Relaxed structures: Mo2S2SeTe

In Mo2S2SeTe, one Mo atom in 12 (site 4 of 4) was replaced by Al or Sb. All runs used one cell of 36 atoms, in which the atoms and the lattice relaxed.

Mo2S2SeTe (P3m1), relaxed in r2SCAN+rVV10 (our DFT code):
{"group": "P3m1", "cell": {"a": 3.297, "c": 26.025}, "sites": [["Mo", "1b", "1/3", "2/3", 0.1239], ["Mo", "1b", "1/3", "2/3", 0.6125], ["Mo", "1c", "2/3", "1/3", 0.3828], ["Mo", "1c", "2/3", "1/3", 0.8808], ["S", "1b", "1/3", "2/3", 0.4397], ["S", "1c", "2/3", "1/3", 0.0657], ["S", "1c", "2/3", "1/3", 0.1821], ["S", "1c", "2/3", "1/3", 0.5556], ["Se", "1b", "1/3", "2/3", 0.817], ["Se", "1b", "1/3", "2/3", 0.9446], ["Te", "1b", "1/3", "2/3", 0.3092], ["Te", "1c", "2/3", "1/3", 0.6861]]}

Mo2S2SeTe (P3m1), relaxed in LDA (our DFT code):
{"group": "P3m1", "cell": {"a": 3.242, "c": 25.28}, "sites": [["Mo", "1b", "1/3", "2/3", 0.1192], ["Mo", "1b", "1/3", "2/3", 0.6174], ["Mo", "1c", "2/3", "1/3", 0.3875], ["Mo", "1c", "2/3", "1/3", 0.8759], ["S", "1b", "1/3", "2/3", 0.446], ["S", "1b", "1/3", "2/3", 0.8161], ["S", "1b", "1/3", "2/3", 0.9356], ["S", "1c", "2/3", "1/3", 0.559], ["Se", "1c", "2/3", "1/3", 0.0535], ["Se", "1c", "2/3", "1/3", 0.1848], ["Te", "1b", "1/3", "2/3", 0.3117], ["Te", "1c", "2/3", "1/3", 0.6933]]}

Al substituting for Mo (site 4 of 4) in Mo2S2SeTe (P3m1), 1 in 12, spin-polarized, relaxed in r2SCAN+rVV10 (our DFT code):
{"group": "P31m", "cell": {"a": 5.754, "c": 25.721}, "sites": [["Al", "1a", 0, 0, 0.1245], ["Mo", "1a", 0, 0, 0.6122], ["Mo", "2b", "1/3", "2/3", 0.1244], ["Mo", "2b", "1/3", "2/3", 0.6122], ["Mo", "3c", 0, 0.3335, 0.8818], ["Mo", "3c", 0, 0.3336, 0.3817], ["S", "1a", 0, 0, 0.4383], ["S", "2b", "1/3", "2/3", 0.4384], ["S", "3c", 0, 0.3333, 0.5552], ["S", "3c", 0, 0.3417, 0.183], ["S", "3c", 0, 0.3423, 0.0661], ["Se", "1a", 0, 0, 0.8177], ["Se", "1a", 0, 0, 0.9461], ["Se", "2b", "1/3", "2/3", 0.8176], ["Se", "2b", "1/3", "2/3", 0.9461], ["Te", "1a", 0, 0, 0.3071], ["Te", "2b", "1/3", "2/3", 0.3071], ["Te", "3c", 0, 0.3333, 0.6865]]}

Al substituting for Mo (site 4 of 4) in Mo2S2SeTe (P3m1), 1 in 12, spin-polarized, relaxed in rVV10 (VASP) (doubtful):
{"group": "P31m", "cell": {"a": 5.846, "c": 25.759}, "sites": [["Al", "1a", 0, 0, 0.1248], ["Mo", "1a", 0, 0, 0.6117], ["Mo", "2b", "1/3", "2/3", 0.1238], ["Mo", "2b", "1/3", "2/3", 0.6117], ["Mo", "3c", 0, 0.3335, 0.8826], ["Mo", "3c", 0, 0.3336, 0.3817], ["S", "1a", 0, 0, 0.4388], ["S", "2b", "1/3", "2/3", 0.4389], ["S", "3c", 0, 0.3333, 0.5542], ["S", "3c", 0, 0.3409, 0.1832], ["S", "3c", 0, 0.3412, 0.0651], ["Se", "1a", 0, 0, 0.8173], ["Se", "1a", 0, 0, 0.9482], ["Se", "2b", "1/3", "2/3", 0.8172], ["Se", "2b", "1/3", "2/3", 0.9482], ["Te", "1a", 0, 0, 0.3057], ["Te", "2b", "1/3", "2/3", 0.3057], ["Te", "3c", 0, 0.3333, 0.6874]]}

Al substituting for Mo (site 4 of 4) in Mo2S2SeTe (P3m1), 1 in 12, spin-polarized, relaxed in LDA (our DFT code):
{"group": "P31m", "cell": {"a": 5.658, "c": 24.926}, "sites": [["Al", "1a", 0, 0, 0.1243], ["Mo", "1a", 0, 0, 0.6123], ["Mo", "2b", "1/3", "2/3", 0.1241], ["Mo", "2b", "1/3", "2/3", 0.6123], ["Mo", "3c", 0, 0.3336, 0.8828], ["Mo", "3c", 0, 0.3337, 0.3809], ["S", "1a", 0, 0, 0.439], ["S", "2b", "1/3", "2/3", 0.4391], ["S", "3c", 0, 0.3334, 0.5537], ["S", "3c", 0, 0.3421, 0.1846], ["S", "3c", 0, 0.3429, 0.0641], ["Se", "1a", 0, 0, 0.8167], ["Se", "1a", 0, 0, 0.9492], ["Se", "2b", "1/3", "2/3", 0.8167], ["Se", "2b", "1/3", "2/3", 0.9492], ["Te", "1a", 0, 0, 0.3037], ["Te", "2b", "1/3", "2/3", 0.3037], ["Te", "3c", 0, 0.3333, 0.689]]}

Sb substituting for Mo (site 4 of 4) in Mo2S2SeTe (P3m1), 1 in 12, spin-polarized, relaxed in r2SCAN+rVV10 (our DFT code):
{"group": "P31m", "cell": {"a": 5.812, "c": 25.751}, "sites": [["Mo", "1a", 0, 0, 0.6124], ["Mo", "2b", "1/3", "2/3", 0.1245], ["Mo", "2b", "1/3", "2/3", 0.6124], ["Mo", "3c", 0, 0.3333, 0.3826], ["Mo", "3c", 0, 0.3333, 0.8809], ["S", "1a", 0, 0, 0.4389], ["S", "2b", "1/3", "2/3", 0.4389], ["S", "3c", 0, 0.3333, 0.5558], ["S", "3c", 0, 0.365, 0.1843], ["S", "3c", 0, 0.3665, 0.0644], ["Sb", "1a", 0, 0, 0.1235], ["Se", "1a", 0, 0, 0.8172], ["Se", "1a", 0, 0, 0.9449], ["Se", "2b", "1/3", "2/3", 0.8172], ["Se", "2b", "1/3", "2/3", 0.9446], ["Te", "1a", 0, 0, 0.3086], ["Te", "2b", "1/3", "2/3", 0.3089], ["Te", "3c", 0, 0.3333, 0.686]]}

Sb substituting for Mo (site 4 of 4) in Mo2S2SeTe (P3m1), 1 in 12, spin-polarized, relaxed in rVV10 (VASP):
{"group": "P31m", "cell": {"a": 5.914, "c": 25.763}, "sites": [["Mo", "1a", 0, 0, 0.6119], ["Mo", "2b", "1/3", "2/3", 0.1245], ["Mo", "2b", "1/3", "2/3", 0.6119], ["Mo", "3c", 0, 0.3332, 0.3827], ["Mo", "3c", 0, 0.3332, 0.8813], ["S", "1a", 0, 0, 0.4395], ["S", "2b", "1/3", "2/3", 0.4395], ["S", "3c", 0, 0.3334, 0.5548], ["S", "3c", 0, 0.3702, 0.1852], ["S", "3c", 0, 0.3723, 0.0634], ["Sb", "1a", 0, 0, 0.1232], ["Se", "1a", 0, 0, 0.8164], ["Se", "1a", 0, 0, 0.9466], ["Se", "2b", "1/3", "2/3", 0.8164], ["Se", "2b", "1/3", "2/3", 0.9462], ["Te", "1a", 0, 0, 0.3072], ["Te", "2b", "1/3", "2/3", 0.3077], ["Te", "3c", 0, 0.3333, 0.6868]]}

Sb substituting for Mo (site 4 of 4) in Mo2S2SeTe (P3m1), 1 in 12, spin-polarized, relaxed in LDA (our DFT code):
{"group": "P31m", "cell": {"a": 5.716, "c": 24.971}, "sites": [["Mo", "1a", 0, 0, 0.6125], ["Mo", "2b", "1/3", "2/3", 0.1245], ["Mo", "2b", "1/3", "2/3", 0.6126], ["Mo", "3c", 0, 0.3333, 0.3819], ["Mo", "3c", 0, 0.3334, 0.8813], ["S", "1a", 0, 0, 0.4397], ["S", "2b", "1/3", "2/3", 0.4398], ["S", "3c", 0, 0.3334, 0.5544], ["S", "3c", 0, 0.3675, 0.1862], ["S", "3c", 0, 0.3696, 0.0624], ["Sb", "1a", 0, 0, 0.1235], ["Se", "1a", 0, 0, 0.8158], ["Se", "1a", 0, 0, 0.9473], ["Se", "2b", "1/3", "2/3", 0.8158], ["Se", "2b", "1/3", "2/3", 0.947], ["Te", "1a", 0, 0, 0.3054], ["Te", "2b", "1/3", "2/3", 0.3058], ["Te", "3c", 0, 0.3333, 0.6885]]}
